Relaxed structures: ZrCd2

Films of ZrCd2 with (110) faces were cut to different thicknesses. Each has the bulk's composition, and bare surfaces. Indices refer to the conventional cell of the ordered crystal (I4/mmm). On the cubic axes of the simpler crystal in which Zr and Cd aren't told apart, (110) is of the type {100}. The in-plane lattice was held at the bulk's, and all atoms relaxed.

The (110) surface of ZrCd2 (I4/mmm), 4.4 Å film, relaxed in PBEsol (VASP):
6
Lattice="4.4102 0 0 -2.2051 6.313 0 0 0 15.2051" pbc="T T F"
Cd 0 2.16 6.447
Cd 2.205 4.153 6.447
Zr 2.205 0 6.643
Zr 0 0 8.562
Cd 2.205 2.16 8.759
Cd 0 4.153 8.759

The (110) surface of ZrCd2 (I4/mmm), 6.6 Å film, relaxed in PBEsol (VASP):
9
Lattice="4.4102 0 0 -2.2051 6.313 0 0 0 17.4102" pbc="T T F"
Cd 0 2.156 6.461
Cd 2.205 4.157 6.461
Zr 2.205 0 6.618
Zr 0 0 8.705
Cd 2.205 2.149 8.705
Cd 0 4.164 8.705
Zr 2.205 0 10.792
Cd 0 2.156 10.949
Cd 2.205 4.157 10.949

The (110) surface of ZrCd2 (I4/mmm), 8.8 Å film, relaxed in PBEsol (VASP):
12
Lattice="4.4102 0 0 -2.2051 6.313 0 0 0 19.6153" pbc="T T F"
Cd 0 2.159 6.482
Cd 2.205 4.154 6.482
Zr 2.205 0 6.592
Zr 0 0 8.679
Cd 2.205 2.129 8.725
Cd 0 4.184 8.725
Zr 2.205 0 10.936
Cd 0 2.129 10.89
Cd 2.205 4.184 10.89
Zr 0 0 13.024
Cd 2.205 2.159 13.133
Cd 0 4.154 13.133

The (110) surface of ZrCd2 (I4/mmm), 11.0 Å film, relaxed in PBEsol (VASP):
15
Lattice="4.4102 0 0 -2.2051 6.313 0 0 0 21.8205" pbc="T T F"
Cd 0 2.161 6.473
Cd 2.205 4.152 6.473
Zr 2.205 0 6.599
Zr 0 0 8.678
Cd 2.205 2.128 8.727
Cd 0 4.185 8.727
Zr 2.205 0 10.91
Cd 0 2.126 10.91
Cd 2.205 4.187 10.91
Zr 0 0 13.143
Cd 2.205 2.128 13.093
Cd 0 4.185 13.093
Zr 2.205 0 15.222
Cd 0 2.161 15.347
Cd 2.205 4.152 15.347
